Relaxed structures: Cu2O

In Cu2O, every O atom was replaced by S or Se. Each began in the structure of Cu2O, and the atoms and the lattice relaxed within its symmetry.

Cu2O (Pn-3m), relaxed in PBE+U (VASP):
{"group": "Pn-3m", "origin": 2, "cell": {"a": 4.283}, "sites": [["Cu", "4c", 0, 0, 0.5], ["O", "2a", 0.25, 0.25, 0.25]]}

Cu2S (Pn-3m), unstable to distortion according to a learned potential, relaxed in PBEsol (our DFT code):
{"group": "Pn-3m", "origin": 2, "cell": {"a": 4.872}, "sites": [["Cu", "4c", 0, 0, 0.5], ["S", "2a", 0.25, 0.25, 0.25]]}

Cu2S (Pn-3m), unstable to distortion according to a learned potential, relaxed in PBE+U (VASP):
{"group": "Pn-3m", "origin": 2, "cell": {"a": 4.967}, "sites": [["Cu", "4c", 0, 0, 0.5], ["S", "2a", 0.25, 0.25, 0.25]]}

Cu2S (Pn-3m), unstable to distortion according to a learned potential, relaxed in PBEsol+D3(BJ) (SIESTA):
{"group": "Pn-3m", "origin": 2, "cell": {"a": 4.822}, "sites": [["Cu", "4c", 0, 0, 0.5], ["S", "2a", 0.25, 0.25, 0.25]]}

Cu2Se (Pn-3m), unstable to distortion according to a learned potential, relaxed in PBE+U (VASP):
{"group": "Pn-3m", "origin": 2, "cell": {"a": 5.258}, "sites": [["Cu", "4c", 0, 0, 0.5], ["Se", "2a", 0.25, 0.25, 0.25]]}

Cu2Se (Pn-3m), unstable to distortion according to a learned potential, relaxed in PBEsol+D3(BJ) (SIESTA):
{"group": "Pn-3m", "origin": 2, "cell": {"a": 5.124}, "sites": [["Cu", "4c", 0, 0, 0.5], ["Se", "2a", 0.25, 0.25, 0.25]]}
